Relaxed structures: CoAuSi2

Films of CoAuSi2 were cut with (010) or (110) faces. Each has the bulk's composition, and bare surfaces. Indices refer to the conventional cell of the ordered crystal (Pmc21). The in-plane lattice was held at the bulk's, and all atoms relaxed.

CoAuSi2 (Pmc21), relaxed in PBE (GPAW):
{"group": "Pmc2_1", "cell": {"a": 3.484, "b": 6.049, "c": 5.458}, "sites": [["Au", "2b", 0.5, 0.4277, 0.5136], ["Co", "2a", 0, 0.0557, 0.5041], ["Si", "2a", 0, 0.2901, 0.1674], ["Si", "2b", 0.5, 0.1197, 0.815]]}

The (010) surface of CoAuSi2 (Pmc21), 12.0 Å film, relaxed in PBE (GPAW):
16
Lattice="5.4586 0 0 0 3.4838 0 0 0 24.1775" pbc="T T F"
Au 5.282 1.742 6.703
Si 3.52 0 7.186
Si 1.855 1.742 8.184
Co 0.068 0 8.744
Co 2.81 0 9.389
Si 4.463 1.742 9.772
Si 0.979 0 10.8
Au 2.858 1.742 11.67
Au 0.128 1.742 12.508
Si 3.708 0 13.377
Si 1.734 1.742 14.405
Co 0.08 0 14.788
Co 2.797 0 15.434
Si 4.584 1.742 15.993
Si 0.791 0 16.992
Au 2.553 1.742 17.475

The (110) surface of CoAuSi2 (Pmc21), 9.0 Å film, relaxed in PBE (GPAW):
24
Lattice="5.4586 0 0 0 6.9798 0 0 0 21.3163" pbc="T T F"
Si 4.496 0.591 6.615
Si 3.671 3.489 6.848
Au 2.85 5.867 7.4
Co 2.814 1.641 7.834
Co 5.458 2.313 7.754
Au 0.099 5.035 7.782
Si 0.977 0.352 8.292
Si 1.77 3.429 8.761
Si 4.302 1.969 9.589
Si 3.63 5.04 9.795
Co 5.44 3.738 10.441
Au 2.705 0.357 10.518
Au 5.435 6.621 10.798
Co 2.711 3.24 10.875
Si 0.9 1.938 11.521
Si 1.573 5.009 11.727
Si 4.499 3.548 12.556
Si 3.706 6.625 13.024
Au 2.828 1.943 13.534
Co 0.085 5.337 13.482
Co 2.728 4.665 13.562
Au 0.121 1.111 13.917
Si 0.942 3.488 14.468
Si 1.766 6.386 14.701
